Relaxed structures: Sc5SeS4

In Sc5SeS4, one Se atom in 4 was replaced by Cl, Br or Te. All runs used one cell of 40 atoms, in which the atoms and the lattice relaxed.

Cl substituting for Se in Sc5SeS4 (R-3m), 1 in 4, relaxed in r2SCAN:
{"group": "R-3m", "cell": {"a": 7.419, "c": 45.847}, "sites": [["Cl", "3b", 0, 0, 0.5], ["S", "6c", 0, 0, 0.0963], ["S", "6c", 0, 0, 0.3], ["S", "18h", 0.0008, 0.5004, 0.3008], ["S", "18h", 0.0033, 0.5017, 0.0985], ["Sc", "3a", 0, 0, 0], ["Sc", "6c", 0, 0, 0.2042], ["Sc", "6c", 0, 0, 0.3987], ["Sc", "9e", 0, 0.5, 0], ["Sc", "18h", 0.0075, 0.5038, 0.6003], ["Sc", "18h", 0.0233, 0.5117, 0.7945], ["Se", "9d", 0, 0.5, 0.5]]}

Cl substituting for Se in Sc5SeS4 (R-3m), 1 in 4, relaxed in PBEsol:
{"group": "R-3m", "cell": {"a": 7.324, "c": 45.336}, "sites": [["Cl", "3a", 0, 0, 0], ["S", "6c", 0, 0, 0.1997], ["S", "6c", 0, 0, 0.4037], ["S", "18h", 0.0004, 0.5002, 0.8007], ["S", "18h", 0.003, 0.5015, 0.5984], ["Sc", "3b", 0, 0, 0.5], ["Sc", "6c", 0, 0, 0.1011], ["Sc", "6c", 0, 0, 0.2956], ["Sc", "9d", 0, 0.5, 0.5], ["Sc", "18h", 0.0037, 0.5018, 0.1005], ["Sc", "18h", 0.0191, 0.5095, 0.2946], ["Se", "9e", 0, 0.5, 0]]}

Br substituting for Se in Sc5SeS4 (R-3m), 1 in 4, relaxed in r2SCAN:
{"group": "R-3m", "cell": {"a": 7.432, "c": 45.956}, "sites": [["Br", "3b", 0, 0, 0.5], ["S", "6c", 0, 0, 0.0954], ["S", "6c", 0, 0, 0.3002], ["S", "18h", 0.0011, 0.5005, 0.301], ["S", "18h", 0.0031, 0.5015, 0.0983], ["Sc", "3a", 0, 0, 0], ["Sc", "6c", 0, 0, 0.2043], ["Sc", "6c", 0, 0, 0.3985], ["Sc", "9e", 0, 0.5, 0], ["Sc", "18h", 0.0076, 0.5038, 0.6006], ["Sc", "18h", 0.0279, 0.5139, 0.7939], ["Se", "9d", 0, 0.5, 0.5]]}

Br substituting for Se in Sc5SeS4 (R-3m), 1 in 4, relaxed in PBEsol:
{"group": "R-3m", "cell": {"a": 7.337, "c": 45.453}, "sites": [["Br", "3b", 0, 0, 0.5], ["S", "6c", 0, 0, 0.0953], ["S", "6c", 0, 0, 0.3004], ["S", "18h", 0.0008, 0.5004, 0.3009], ["S", "18h", 0.0029, 0.5015, 0.0982], ["Sc", "3a", 0, 0, 0], ["Sc", "6c", 0, 0, 0.2045], ["Sc", "6c", 0, 0, 0.3987], ["Sc", "9e", 0, 0.5, 0], ["Sc", "18h", 0.0038, 0.5019, 0.6008], ["Sc", "18h", 0.0244, 0.5122, 0.7939], ["Se", "9d", 0, 0.5, 0.5]]}

Te substituting for Se in Sc5SeS4 (R-3m), 1 in 4, relaxed in r2SCAN:
{"group": "R-3m", "cell": {"a": 7.46, "c": 45.92}, "sites": [["S", "6c", 0, 0, 0.1996], ["S", "6c", 0, 0, 0.404], ["S", "18h", 0.0001, 0.5001, 0.4024], ["S", "18h", 0.0015, 0.5007, 0.8011], ["Sc", "3b", 0, 0, 0.5], ["Sc", "6c", 0, 0, 0.1014], ["Sc", "6c", 0, 0, 0.2958], ["Sc", "9d", 0, 0.5, 0.5], ["Sc", "18h", 0.0086, 0.5043, 0.1009], ["Sc", "18h", 0.0194, 0.5097, 0.294], ["Se", "9e", 0, 0.5, 0], ["Te", "3a", 0, 0, 0]]}

Te substituting for Se in Sc5SeS4 (R-3m), 1 in 4, relaxed in PBEsol:
{"group": "R-3m", "cell": {"a": 7.362, "c": 45.442}, "sites": [["S", "6c", 0, 0, 0.0956], ["S", "6c", 0, 0, 0.3005], ["S", "18h", 0.0001, 0.5001, 0.0976], ["S", "18h", 0.0012, 0.5006, 0.301], ["Sc", "3a", 0, 0, 0], ["Sc", "6c", 0, 0, 0.2045], ["Sc", "6c", 0, 0, 0.3987], ["Sc", "9e", 0, 0.5, 0], ["Sc", "18h", 0.0047, 0.5023, 0.6012], ["Sc", "18h", 0.0181, 0.509, 0.7939], ["Se", "9d", 0, 0.5, 0.5], ["Te", "3b", 0, 0, 0.5]]}
